Relaxed structures: AuAg4Al

One point defect at a time was put into AuAg4Al: Au-on-Al antisite; Ag vacancy (site 1 of 2). The perfect cell has 36 atoms. Its lattice was held, and the atoms relaxed.

AuAg4Al (Cmmm), relaxed in PBEsol:
{"group": "Cmmm", "cell": {"a": 3.911, "b": 12.466, "c": 4.035}, "sites": [["Ag", "4i", 0, 0.3328, 0], ["Ag", "4j", 0, 0.1631, 0.5], ["Al", "2c", 0, 0.5, 0.5], ["Au", "2a", 0, 0, 0]]}

A neutral Au-on-Al antisite in AuAg4Al (Cmmm), 36-atom cell, relaxed in r2SCAN:
{"group": "Cmmm", "cell": {"a": 11.756, "b": 12.713, "c": 8.128}, "sites": [["Ag", "4i", 0, 0.3341, 0], ["Ag", "4j", 0, 0.3392, 0.5], ["Ag", "8n", 0, 0.1655, 0.2519], ["Ag", "8p", 0.1688, 0.1634, 0], ["Ag", "8q", 0.1665, 0.1658, 0.5], ["Ag", "16r", 0.1654, 0.332, 0.2499], ["Al", "2d", 0, 0, 0.5], ["Al", "4g", 0.1674, 0.5, 0], ["Al", "4h", 0.1689, 0.5, 0.5], ["Au", "2a", 0, 0, 0], ["Au", "4l", 0, 0.5, 0.2464], ["Au", "8o", 0.1726, 0, 0.2578]]}

A neutral Au-on-Al antisite in AuAg4Al (Cmmm), 36-atom cell, relaxed in PBEsol:
{"group": "Cmmm", "cell": {"a": 11.734, "b": 12.466, "c": 8.07}, "sites": [["Ag", "4i", 0, 0.3352, 0], ["Ag", "4j", 0, 0.3382, 0.5], ["Ag", "8n", 0, 0.1659, 0.252], ["Ag", "8p", 0.1685, 0.1636, 0], ["Ag", "8q", 0.1668, 0.1651, 0.5], ["Ag", "16r", 0.1655, 0.332, 0.2498], ["Al", "2d", 0, 0, 0.5], ["Al", "4g", 0.1677, 0.5, 0], ["Al", "4h", 0.1685, 0.5, 0.5], ["Au", "2a", 0, 0, 0], ["Au", "4l", 0, 0.5, 0.2483], ["Au", "8o", 0.1716, 0, 0.2563]]}

A neutral Ag vacancy (site 1 of 2) in AuAg4Al (Cmmm), 36-atom cell, relaxed in r2SCAN:
{"group": "Amm2", "cell": {"a": 8.128, "b": 11.756, "c": 12.713}, "sites": [["Ag", "2a", 0, 0, 0.0036], ["Ag", "2b", 0.5, 0, 0.0023], ["Ag", "2b", 0.5, 0, 0.6661], ["Ag", "4c", 0.2497, 0, 0.1694], ["Ag", "4c", 0.2501, 0, 0.4934], ["Ag", "4d", 0, 0.164, 0.5009], ["Ag", "4d", 0, 0.1702, 0.1684], ["Ag", "4e", 0.5, 0.1646, 0.4998], ["Ag", "4e", 0.5, 0.1719, 0.1667], ["Ag", "8f", 0.2404, 0.1562, 0.6694], ["Ag", "8f", 0.2493, 0.1695, 0.9989], ["Al", "4c", 0.2502, 0, 0.8362], ["Al", "8f", 0.2472, 0.1695, 0.3316], ["Au", "2a", 0, 0, 0.3328], ["Au", "2b", 0.5, 0, 0.329], ["Au", "4d", 0, 0.1577, 0.8318], ["Au", "4e", 0.5, 0.1665, 0.8338]]}

A neutral Ag vacancy (site 1 of 2) in AuAg4Al (Cmmm), 36-atom cell, relaxed in PBEsol:
{"group": "Amm2", "cell": {"a": 8.07, "b": 11.734, "c": 12.466}, "sites": [["Ag", "2a", 0, 0, 0.0032], ["Ag", "2b", 0.5, 0, 0.0019], ["Ag", "2b", 0.5, 0, 0.6659], ["Ag", "4c", 0.2492, 0, 0.1695], ["Ag", "4c", 0.2501, 0, 0.4939], ["Ag", "4d", 0, 0.1634, 0.5019], ["Ag", "4d", 0, 0.17, 0.1678], ["Ag", "4e", 0.5, 0.1649, 0.5001], ["Ag", "4e", 0.5, 0.1706, 0.1663], ["Ag", "8f", 0.2422, 0.1578, 0.67], ["Ag", "8f", 0.2491, 0.1695, 0.998], ["Al", "4c", 0.2494, 0, 0.8356], ["Al", "8f", 0.2473, 0.1688, 0.3318], ["Au", "2a", 0, 0, 0.3329], ["Au", "2b", 0.5, 0, 0.3295], ["Au", "4d", 0, 0.1589, 0.8319], ["Au", "4e", 0.5, 0.1667, 0.8335]]}
